PtZn7Ag (Fmm2)

This crystal was modelled from PtAu8 (I4/mmm) by replacing Au by Zn, then replacing 12.5% of the Zn by Ag in an ordered pattern.

How was it computed?
The geometry is from r2SCAN (500 eV cutoff) under symmetry constraints. Values from the hybrid HSE06, the machine-learned potential PET-OMat-S and the hybrid HISS follow a separate relaxation.

Computing times, on virtual CPUs of a shared AMD EPYC server
Method | k-points | One run
r2SCAN | 9×9×9 | 3.3 min on 1 CPU
r2SCAN+D3(BJ)+SOC | 9×9×9 | 3.3 min on 4 CPUs
HSE06 | 9×9×9 | 97 s on 16 CPUs
HISS | 9×9×9 | 1.7 min on 16 CPUs
PET-OMat-S | n/a | under 1 s on 1 CPU
One run is the wall time to compute the 9-atom cell from scratch, at fixed geometry with those k-points, plus any analysis of its bands, orbitals and charges, which differs between methods.

HSE06 tends to make a metal's bands too wide and its moments too large, so a GGA is often nearer to measurement. HISS tends to make a metal's bands too wide and its moments too large, so a GGA is often nearer to measurement. HISS is a doubly range-separated hybrid on PBE, with exact exchange only at middle range. The density of states is a broadened average over interpolated bands, and can be 20% or more from the value at the Fermi level itself.

Where are the atoms?
The crystal is orthorhombic (Fmm2). Its primitive cell in POSCAR format:
PtZn7Ag
1.0
-4.0908 4.0908 1.9318
4.0908 -4.0908 1.9318
4.0951 4.0951 -1.9318
Pt Ag Zn
1 1 7
Direct
0.0117 0.0117 0.0235
0.3251 0.3251 0.6503
0.6641 0.6641 0.3282
0.334 0.6629 0.9969
0.6629 0.334 0.9969
0.9914 0.3369 0.3283
0.0055 0.6684 0.6738
0.3369 0.9914 0.3283
0.6684 0.0055 0.6738

What does the calculation predict?
Method | Formation energy (eV/atom) | Volume per atom (Å³) | Bulk modulus (GPa) | Density of states within 0.4 eV of E_F (states/eV per atom)
r2SCAN | −0.156 | 14.38 | n/a | 0.23
HSE06 | −0.187 | 14.91 | n/a | 0.21
PET-OMat-S | −0.148 | 15.11 | 91 | n/a
HISS | n/a | 14.71 | n/a | 0.20

It has no band gap in r2SCAN, and the states at the Fermi level are mainly Zn p and Zn s. It has none in HSE06 or HISS either.

What is known of its stability?
At 0 K, PET-OMat-S finds no imaginary vibration in a supercell of 72 atoms. Its r2SCAN energy of mixing from PtZn8 and PtAg8 in the I4/mmm structure is −18 meV/atom.